Relaxed structures: MgGe2HfO5

In MgGe2HfO5, every Hf atom was replaced by Ti, Zr or Sn. Each began in the structure of MgGe2HfO5, and the atoms and the lattice relaxed within its symmetry.

MgGe2HfO5 (P3m1), unstable to distortion according to a learned potential, relaxed in r2SCAN+rVV10 (doubtful):
{"group": "P3m1", "cell": {"a": 3.188, "c": 15.345}, "sites": [["Ge", "1b", "1/3", "2/3", 0.9118], ["Ge", "1c", "2/3", "1/3", 0.1641], ["Hf", "1a", 0, 0, 0.6493], ["Mg", "1a", 0, 0, 0.3875], ["O", "1a", 0, 0, 0.9694], ["O", "1b", "1/3", "2/3", 0.2215], ["O", "1b", "1/3", "2/3", 0.5871], ["O", "1c", "2/3", "1/3", 0.3947], ["O", "1c", "2/3", "1/3", 0.7146]]}

MgGe2TiO5 (P3m1), unstable to distortion according to a learned potential, relaxed in rVV10:
{"group": "P3m1", "cell": {"a": 3.134, "c": 15.189}, "sites": [["Ge", "1b", "1/3", "2/3", 0.9019], ["Ge", "1c", "2/3", "1/3", 0.158], ["Mg", "1a", 0, 0, 0.3928], ["O", "1a", 0, 0, 0.9658], ["O", "1b", "1/3", "2/3", 0.2222], ["O", "1b", "1/3", "2/3", 0.5915], ["O", "1c", "2/3", "1/3", 0.4056], ["O", "1c", "2/3", "1/3", 0.7128], ["Ti", "1a", 0, 0, 0.6493]]}

MgGe2ZrO5 (P3m1), relaxed in rVV10:
{"group": "P3m1", "cell": {"a": 3.265, "c": 15.004}, "sites": [["Ge", "1b", "1/3", "2/3", 0.9111], ["Ge", "1c", "2/3", "1/3", 0.1583], ["Mg", "1a", 0, 0, 0.3855], ["O", "1a", 0, 0, 0.9705], ["O", "1b", "1/3", "2/3", 0.2174], ["O", "1b", "1/3", "2/3", 0.5893], ["O", "1c", "2/3", "1/3", 0.3961], ["O", "1c", "2/3", "1/3", 0.7201], ["Zr", "1a", 0, 0, 0.6517]]}

MgGe2SnO5 (P3m1), unstable to distortion according to a learned potential, relaxed in r2SCAN+rVV10 (doubtful):
{"group": "P3m1", "cell": {"a": 3.169, "c": 15.293}, "sites": [["Ge", "1b", "1/3", "2/3", 0.9103], ["Ge", "1c", "2/3", "1/3", 0.1648], ["Mg", "1a", 0, 0, 0.3904], ["O", "1a", 0, 0, 0.9689], ["O", "1b", "1/3", "2/3", 0.2232], ["O", "1b", "1/3", "2/3", 0.5834], ["O", "1c", "2/3", "1/3", 0.3971], ["O", "1c", "2/3", "1/3", 0.7143], ["Sn", "1a", 0, 0, 0.6476]]}

MgGe2TiO5 (P3m1), held on the lattice of MgGe2HfO5, relaxed in r2SCAN+rVV10:
{"group": "P3m1", "cell": {"a": 3.188, "c": 15.35}, "sites": [["Ge", "1b", "1/3", "2/3", 0.9059], ["Ge", "1c", "2/3", "1/3", 0.1636], ["Mg", "1a", 0, 0, 0.3928], ["O", "1a", 0, 0, 0.9637], ["O", "1b", "1/3", "2/3", 0.2213], ["O", "1b", "1/3", "2/3", 0.5953], ["O", "1c", "2/3", "1/3", 0.3988], ["O", "1c", "2/3", "1/3", 0.7085], ["Ti", "1a", 0, 0, 0.6502]]}

MgGe2TiO5 (P3m1), held on the lattice of MgGe2HfO5, relaxed in rVV10:
{"group": "P3m1", "cell": {"a": 3.252, "c": 15.073}, "sites": [["Ge", "1b", "1/3", "2/3", 0.9043], ["Ge", "1c", "2/3", "1/3", 0.156], ["Mg", "1a", 0, 0, 0.3906], ["O", "1a", 0, 0, 0.9645], ["O", "1b", "1/3", "2/3", 0.2159], ["O", "1b", "1/3", "2/3", 0.5995], ["O", "1c", "2/3", "1/3", 0.3987], ["O", "1c", "2/3", "1/3", 0.7157], ["Ti", "1a", 0, 0, 0.6548]]}
